Tetragonal Pd4FePt3 from first principles

Pd4FePt3 was derived from NiFe (P4/mmm) by replacing 75% of the Fe by Pt in an ordered pattern, then replacing Ni by Pd.

PBEsol: plane-wave DFT, gave the structure
PET-OMat-S: machine-learned potential, relaxed for itself
r2SCAN: meta-GGA DFT, relaxed for itself

Computing times, on virtual CPUs of a shared Intel Xeon (Granite Rapids) server
Method | k-points | One run
PBEsol | 9×9×9 | 3.5 min on 2 CPUs
r2SCAN | 9×9×9 | 97 s on 4 CPUs
PET-OMat-S | n/a | under 1 s on 1 CPU
One run is the wall time to compute the 8-atom cell from scratch, at fixed geometry with those k-points, plus any analysis of its bands, orbitals and charges, which differs between methods.

The density of states is a broadened average over interpolated bands, and can be 20% or more from the value at the Fermi level itself. Bulk Pd4FePt3 was computed with parallel spins. At its relaxed geometry under PBEsol, the lower of two antiparallel starts ends within 15 meV per magnetic atom, so the true order is left open.

The crystal is tetragonal (I4/mmm). Its primitive cell in POSCAR format:
Pd4FePt3
1.0
0 5.4709 0
-5.4709 0 0
2.7355 2.7355 3.8664
Pt Fe Pd
3 1 4
Direct
0 0 0
0 0.5 0
0.5 0 0
0.5 0.5 0
0 0 0.5
0 0.5 0.5
0.5 0 0.5
0.5 0.5 0.5

Property | PBEsol | PET-OMat-S | r2SCAN
Formation energy (eV/atom) | −0.076 | −0.093 | −0.128
Spin moment per atom (μB) | 0.62 | n/a | 0.75
Volume per atom (Å³) | 14.47 | 15.10 | 14.82
Bulk modulus (GPa) | n/a | 164 | n/a
Density of states at E_F (states/eV per atom) | 1.28 | n/a | 1.06

It has no band gap in PBEsol, and the states at the Fermi level are mainly Pd d and Pt d. With 12×12×12 k-points in place of 9×9×9, PBEsol gives a density of states at E_F of 1.14 states/eV per atom. The force field EAM disagrees on the bulk modulus, giving 255 GPa.

At 0 K, PET-OMat-S finds no imaginary vibration in a supercell of 64 atoms.